Computed properties of SrPdNiSb2 (P4/nmm)

The starting structure is a calculated one from the Open Quantum Materials Database.

How was it computed?
r2SCAN: meta-GGA DFT (VASP), gave the structure
PBEsol: plane-wave DFT (VASP), relaxed for itself
SevenNet-l3i5: machine-learned potential, relaxed for itself

Computing times, on virtual CPUs of a shared Intel Xeon server
Method | k-points | One run
r2SCAN (VASP) | 7×7×3 | not given
PBEsol (VASP) | 7×7×3 | not given
TASK (VASP) | 7×7×3 | not given
SevenNet-l3i5 | n/a | under 1 s on 1 CPU
PBEsol+DMFT (w2dynamics) | 8×8×4 | 18 min on 8 CPUs
One run is the wall time to compute the 10-atom cell from scratch, at fixed geometry with those k-points, plus any analysis of its bands, orbitals and charges, which differs between methods. DMFT's k-points and times are for primitive cells, which can have fewer atoms, and one run covers its bands and all the iterations of its loop.

The properties listed below are for a state with no moment on Ni. The density of states is a broadened average over interpolated bands, and can be 20% or more from the value at the Fermi level itself.

What does the calculation predict?
Formation energy (eV/atom): r2SCAN gives −0.691, PBEsol gives −0.664, SevenNet-l3i5 gives −0.662
Volume per atom (Å³): r2SCAN gives 22.24, PBEsol gives 21.66, SevenNet-l3i5 gives 22.72
Density of states at E_F (states/eV per atom): r2SCAN gives 0.49, PBEsol gives 0.51

It has no band gap in r2SCAN. Dynamical mean-field theory (PBEsol+DMFT in w2dynamics; U = 8.5 eV and J = 0.93 eV on Ni d; U = 5.1 eV and J = 0.7 eV on Pd d; a static U of 2 eV on Sb p) describes the paramagnet at 600 K. Such results depend on U and J, and some true Mott insulators stay metals. The paramagnet is a Fermi liquid. It has a mass enhancement of 1.3 and no large unscreened d moment.

What is known of its stability?
At 0 K, SevenNet-l3i5 finds it unstable, with imaginary vibration at the zone centre (down to 59i cm⁻¹).

Where are the atoms?
The crystal is tetragonal (P4/nmm). Its primitive cell in extended XYZ format, in Å:
10
Lattice="4.553 0 0 0 4.553 0 0 0 10.7274" pbc="T T T"
Ni 0 0 0
Ni 2.276 2.276 0
Sr 2.276 0 2.533
Sr 0 2.276 8.194
Pd 2.276 0 6.846
Pd 0 2.276 3.881
Sb 0 0 5.364
Sb 2.276 2.276 5.364
Sb 2.276 0 9.524
Sb 0 2.276 1.204